Crystal record: Lu2HfO5 (C2/c)

Lu2HfO5 was built from Lu2TiO5 (C2/c) by replacing Ti by Hf.

We optimised the atoms and lattice with plane-wave HSE06 in our DFT code, keeping the symmetry. For comparison we relaxed it with r2SCAN (our DFT code), the machine-learned potential SevenNet-l3i5 and r2SCAN+rVV10 (our DFT code).

Computing times, on virtual CPUs of a shared AMD EPYC server
Method | k-points | One run
HSE06 (our DFT code) | 4×4×3 | 1.7 min on 2 CPUs
r2SCAN (our DFT code) | 6×6×4 | 1.9 min on 1 CPU
r2SCAN+rVV10 (our DFT code) | 6×6×4 | 43 s on 2 CPUs
DD-RSH-CAM (our DFT code) | 3×3×2 | 2.2 min on 1 CPU
HSE06+BSE (VASP) | 5×5×3 | not given
SevenNet-l3i5 | n/a | under 1 s on 1 CPU
One run is the wall time to compute the 16-atom cell from scratch, at fixed geometry with those k-points, plus any analysis of its bands, orbitals and charges, which differs between methods. One run of DD-RSH-CAM (our DFT code) leaves out the run for its permittivity. Semilocal runs correct the energies, forces and stresses of HSE06 (our DFT code) for a coarse k-mesh, and a single run's time leaves them out. The time of a method with +BSE in its name includes its semilocal bands and screening, but not the run whose gap it borrows.

The HSE06 k-mesh is coarse, which can put its gap about 0.05 eV off.

Property | HSE06 | r2SCAN | SevenNet-l3i5 | r2SCAN+rVV10
Band gap (eV) | 6.20 | 5.07 | n/a | 5.03
Formation energy (eV/atom) | −3.638 | −3.803 | −3.615 | −3.855
Volume per atom (Å³) | 13.65 | 13.55 | 13.69 | 13.43
Bulk modulus (GPa) | n/a | n/a | 159 | n/a
Shear modulus (GPa) | n/a | n/a | 65 | n/a
Debye temperature from elasticity (K) | n/a | n/a | 371 | n/a
Highest TO phonon at Γ (cm⁻¹) | 722 | 722 | 690 | n/a

At 0 K, HSE06 finds no imaginary vibration at the zone centre.

The crystal is monoclinic, C2/c (No. 15), with a = 11.463 Å, b = 5.453 Å, c = 7.574 Å, β = 112.7°. Its sites are O 4e (0, 0.184, 1/4), 8f (0.4251, 0.170, 0.047), 8f (0.1769, 0.151, 0.649); Hf 4a (0, 0, 0); Lu 8f (0.1376, 0.499, 0.242). Lu has 6 O at 2.12 to 2.49 Å; Hf has 6 O at 2.07 to 2.14 Å.